Relaxed structures: Ba2SrCa

In Ba2SrCa, one Sr atom in 8 was replaced by Y or La. All runs used one cell of 32 atoms, in which the atoms and the lattice relaxed.

Ba2SrCa (P4/mmm), relaxed in r2SCAN (VASP):
{"group": "P4/mmm", "cell": {"a": 6.869, "c": 4.875}, "sites": [["Ba", "2e", 0, 0.5, 0.5], ["Ca", "1c", 0.5, 0.5, 0], ["Sr", "1a", 0, 0, 0]]}

Ba2SrCa (P4/mmm), relaxed in PBEsol (VASP):
{"group": "P4/mmm", "cell": {"a": 6.644, "c": 4.722}, "sites": [["Ba", "2e", 0, 0.5, 0.5], ["Ca", "1c", 0.5, 0.5, 0], ["Sr", "1a", 0, 0, 0]]}

Ba2SrCa (P4/mmm), relaxed in BLYP (SIESTA):
{"group": "P4/mmm", "cell": {"a": 6.695, "c": 4.749}, "sites": [["Ba", "2e", 0, 0.5, 0.5], ["Ca", "1c", 0.5, 0.5, 0], ["Sr", "1a", 0, 0, 0]]}

Y substituting for Sr in Ba2SrCa (P4/mmm), 1 in 8, relaxed in r2SCAN (VASP):
{"group": "I4/mmm", "cell": {"a": 13.636, "c": 19.35}, "sites": [["Ba", "16n", 0, 0.2398, 0.1196], ["Ba", "16n", 0, 0.2497, 0.3754], ["Ca", "8f", 0.25, 0.25, 0.25], ["Ca", "8h", 0.2493, 0.2493, 0], ["Sr", "2b", 0, 0, 0.5], ["Sr", "4c", 0, 0.5, 0], ["Sr", "4d", 0, 0.5, 0.25], ["Sr", "4e", 0, 0, 0.2496], ["Y", "2a", 0, 0, 0]]}

Y substituting for Sr in Ba2SrCa (P4/mmm), 1 in 8, relaxed in PBEsol (VASP):
{"group": "I4/mmm", "cell": {"a": 13.2, "c": 18.725}, "sites": [["Ba", "16n", 0, 0.241, 0.1202], ["Ba", "16n", 0, 0.2494, 0.3754], ["Ca", "8f", 0.25, 0.25, 0.25], ["Ca", "8h", 0.2494, 0.2494, 0], ["Sr", "2b", 0, 0, 0.5], ["Sr", "4c", 0, 0.5, 0], ["Sr", "4d", 0, 0.5, 0.25], ["Sr", "4e", 0, 0, 0.2495], ["Y", "2a", 0, 0, 0]]}

Y substituting for Sr in Ba2SrCa (P4/mmm), 1 in 8, relaxed in BLYP (SIESTA):
{"group": "I4/mmm", "cell": {"a": 13.328, "c": 18.883}, "sites": [["Ba", "16n", 0, 0.2428, 0.121], ["Ba", "16n", 0, 0.25, 0.375], ["Ca", "8f", 0.25, 0.25, 0.25], ["Ca", "8h", 0.2496, 0.2496, 0.5], ["Sr", "2b", 0, 0, 0.5], ["Sr", "4c", 0, 0.5, 0], ["Sr", "4d", 0, 0.5, 0.25], ["Sr", "4e", 0, 0, 0.2499], ["Y", "2a", 0, 0, 0]]}

La substituting for Sr in Ba2SrCa (P4/mmm), 1 in 8, relaxed in r2SCAN (VASP):
{"group": "I4/mmm", "cell": {"a": 13.66, "c": 19.399}, "sites": [["Ba", "16n", 0, 0.2434, 0.1216], ["Ba", "16n", 0, 0.2494, 0.3756], ["Ca", "8f", 0.25, 0.25, 0.25], ["Ca", "8h", 0.2484, 0.2484, 0], ["La", "2a", 0, 0, 0], ["Sr", "2b", 0, 0, 0.5], ["Sr", "4c", 0, 0.5, 0], ["Sr", "4d", 0, 0.5, 0.25], ["Sr", "4e", 0, 0, 0.2493]]}

La substituting for Sr in Ba2SrCa (P4/mmm), 1 in 8, relaxed in PBEsol (VASP):
{"group": "I4/mmm", "cell": {"a": 13.228, "c": 18.72}, "sites": [["Ba", "16n", 0, 0.2437, 0.1217], ["Ba", "16n", 0, 0.2493, 0.3755], ["Ca", "8f", 0.25, 0.25, 0.25], ["Ca", "8h", 0.2486, 0.2486, 0], ["La", "2a", 0, 0, 0], ["Sr", "2b", 0, 0, 0.5], ["Sr", "4c", 0, 0.5, 0], ["Sr", "4d", 0, 0.5, 0.25], ["Sr", "4e", 0, 0, 0.249]]}

La substituting for Sr in Ba2SrCa (P4/mmm), 1 in 8, relaxed in BLYP (SIESTA):
{"group": "I4/mmm", "cell": {"a": 13.352, "c": 18.934}, "sites": [["Ba", "16n", 0, 0.2449, 0.1222], ["Ba", "16n", 0, 0.2498, 0.3752], ["Ca", "8f", 0.25, 0.25, 0.25], ["Ca", "8h", 0.2498, 0.2498, 0.5], ["La", "2a", 0, 0, 0], ["Sr", "2b", 0, 0, 0.5], ["Sr", "4c", 0, 0.5, 0], ["Sr", "4d", 0, 0.5, 0.25], ["Sr", "4e", 0, 0, 0.2502]]}
